Computed properties of Sc2PbTiO6 (Pmn21)

Sc2PbTiO6 was derived from Sc2PbZrO6 (Pmn21; itself made from GdScO3 by substitution) by replacing Zr by Ti.

Method
PBE: plane-wave DFT (VASP), gave the structure
MACE-MPA-0: machine-learned potential, relaxed for itself

Computing times, on virtual CPUs of a shared server
Method | k-points | One run
PBE (VASP) | 3×3×4 | 4.1 min on 4 CPUs
MACE-MPA-0 | n/a | under 1 s on 1 CPU
One run is the wall time to compute the 20-atom cell from scratch, at fixed geometry with those k-points, plus any analysis of its bands, orbitals and charges, which differs between methods.

Spin-orbit coupling is left out of the properties listed below, though the crystal holds Pb.

Structure
The crystal is orthorhombic (Pmn21). Its primitive cell in POSCAR format:
Sc2PbTiO6
1.0
7.901 0 0
0 5.7601 0
0 0 5.4179
O Sc Ti Pb
12 4 2 2
Direct
0.1722 0.0812 0.6568
0.3278 0.9188 0.1568
0.8287 0.5015 0.761
0.6713 0.4985 0.261
0.3287 0.4985 0.261
0.1713 0.5015 0.761
0.6722 0.9188 0.1568
0.8278 0.0812 0.6568
0.5 0.3321 0.9077
0 0.6679 0.4077
0.5 0.7638 0.7069
0 0.2362 0.2069
0.252 0.2457 0.0045
0.248 0.7543 0.5045
0.752 0.7543 0.5045
0.748 0.2457 0.0045
0 0.3107 0.5476
0.5 0.6893 0.0476
0 0.7755 0.9932
0.5 0.2245 0.4932

Properties
Band gap (eV): PBE gives 2.11
Formation energy (eV/atom): PBE gives −2.818, MACE-MPA-0 gives −2.956
Volume per atom (Å³): PBE gives 12.33, MACE-MPA-0 gives 12.36
Bulk modulus (GPa): MACE-MPA-0 gives 127

In PBE the gap is indirect; the valence edge is mainly O p; the conduction edge is mainly Ti d.

Stability
At 0 K, MACE-MPA-0 finds no imaginary vibration in a supercell of 80 atoms.